Relaxed structures: CdZnTe2

In CdZnTe2, every Te atom was replaced by S or Se. Each began in the structure of CdZnTe2, and the atoms and the lattice relaxed within its symmetry.

CdZnS2 (P3m1), relaxed in PBE (CP2K):
{"group": "P3m1", "cell": {"a": 4.022, "c": 6.647}, "sites": [["Cd", "1b", "1/3", "2/3", 0.4942], ["S", "1b", "1/3", "2/3", 0.1072], ["S", "1c", "2/3", "1/3", 0.6467], ["Zn", "1c", "2/3", "1/3", 0.0019]]}
